Relaxed structures: Ag5Cu4

In Ag5Cu4, one Ag atom in 20 (site 1 of 3) was replaced by Li or Cd. All runs used one cell of 36 atoms, in which the atoms and the lattice relaxed.

Ag5Cu4 (R3), relaxed in PBEsol:
{"group": "R3", "cell": {"a": 4.774, "c": 19.776}, "sites": [["Ag", "3a", 0, 0, 0.3347], ["Ag", "3a", 0, 0, 0.6682], ["Ag", "9b", 0.0011, 0.3308, 0.1205], ["Cu", "3a", 0, 0, 0.0011], ["Cu", "9b", 0.0147, 0.6677, 0.5632]]}

Li substituting for Ag (site 1 of 3) in Ag5Cu4 (R3), 1 in 20, relaxed in r2SCAN:
{"group": "R3", "cell": {"a": 9.615, "c": 19.891}, "sites": [["Ag", "3a", 0, 0, 0.3334], ["Ag", "9b", 0.0019, 0.8337, 0.4532], ["Ag", "9b", 0.0023, 0.3338, 0.454], ["Ag", "9b", 0.0024, 0.5014, 0.6676], ["Ag", "9b", 0.0088, 0.504, 0.3341], ["Ag", "9b", 0.166, 0.1644, 0.1206], ["Ag", "9b", 0.1668, 0.668, 0.4536], ["Cu", "3a", 0, 0, 0.0005], ["Cu", "9b", 0.0001, 0.4999, 0.0007], ["Cu", "9b", 0.0085, 0.178, 0.23], ["Cu", "9b", 0.0101, 0.6754, 0.2303], ["Cu", "9b", 0.1594, 0.0021, 0.8969], ["Cu", "9b", 0.1676, 0.0105, 0.5643], ["Li", "3a", 0, 0, 0.6711]]}

Li substituting for Ag (site 1 of 3) in Ag5Cu4 (R3), 1 in 20, relaxed in PBEsol:
{"group": "R3", "cell": {"a": 9.524, "c": 19.744}, "sites": [["Ag", "3a", 0, 0, 0.3342], ["Ag", "9b", 0.0017, 0.8336, 0.4533], ["Ag", "9b", 0.002, 0.3337, 0.4538], ["Ag", "9b", 0.0023, 0.5012, 0.6678], ["Ag", "9b", 0.0085, 0.504, 0.3345], ["Ag", "9b", 0.1661, 0.1646, 0.1202], ["Ag", "9b", 0.167, 0.668, 0.4534], ["Cu", "3a", 0, 0, 0.0009], ["Cu", "9b", 0.0006, 0.5001, 0.0012], ["Cu", "9b", 0.0073, 0.1753, 0.2298], ["Cu", "9b", 0.0089, 0.6741, 0.2301], ["Cu", "9b", 0.1612, 0.0026, 0.8967], ["Cu", "9b", 0.168, 0.0091, 0.564], ["Li", "3a", 0, 0, 0.6714]]}

Cd substituting for Ag (site 1 of 3) in Ag5Cu4 (R3), 1 in 20, relaxed in r2SCAN:
{"group": "R3", "cell": {"a": 9.653, "c": 19.97}, "sites": [["Ag", "3a", 0, 0, 0.3346], ["Ag", "9b", 0.0002, 0.8351, 0.1206], ["Ag", "9b", 0.0018, 0.8342, 0.4544], ["Ag", "9b", 0.0022, 0.3348, 0.4536], ["Ag", "9b", 0.1655, 0.6683, 0.4549], ["Ag", "9b", 0.1668, 0.3337, 0.0013], ["Ag", "9b", 0.1668, 0.8319, 0.6677], ["Cd", "3a", 0, 0, 0.6674], ["Cu", "3a", 0, 0, 0.0005], ["Cu", "9b", 0.0012, 0.6578, 0.8969], ["Cu", "9b", 0.0015, 0.1592, 0.897], ["Cu", "9b", 0.0025, 0.5008, 0.0003], ["Cu", "9b", 0.006, 0.1732, 0.2298], ["Cu", "9b", 0.1621, 0.4874, 0.2295]]}

Cd substituting for Ag (site 1 of 3) in Ag5Cu4 (R3), 1 in 20, relaxed in PBEsol:
{"group": "R3", "cell": {"a": 9.558, "c": 19.826}, "sites": [["Ag", "3a", 0, 0, 0.3348], ["Ag", "9b", 0.0002, 0.8349, 0.1204], ["Ag", "9b", 0.0016, 0.834, 0.4541], ["Ag", "9b", 0.0019, 0.3345, 0.4534], ["Ag", "9b", 0.1656, 0.6681, 0.4547], ["Ag", "9b", 0.1668, 0.3336, 0.0016], ["Ag", "9b", 0.1669, 0.8321, 0.668], ["Cd", "3a", 0, 0, 0.668], ["Cu", "3a", 0, 0, 0.0011], ["Cu", "9b", 0.0007, 0.6588, 0.8967], ["Cu", "9b", 0.0012, 0.1603, 0.8968], ["Cu", "9b", 0.0027, 0.5009, 0.0009], ["Cu", "9b", 0.005, 0.1723, 0.2297], ["Cu", "9b", 0.1627, 0.4894, 0.2293]]}
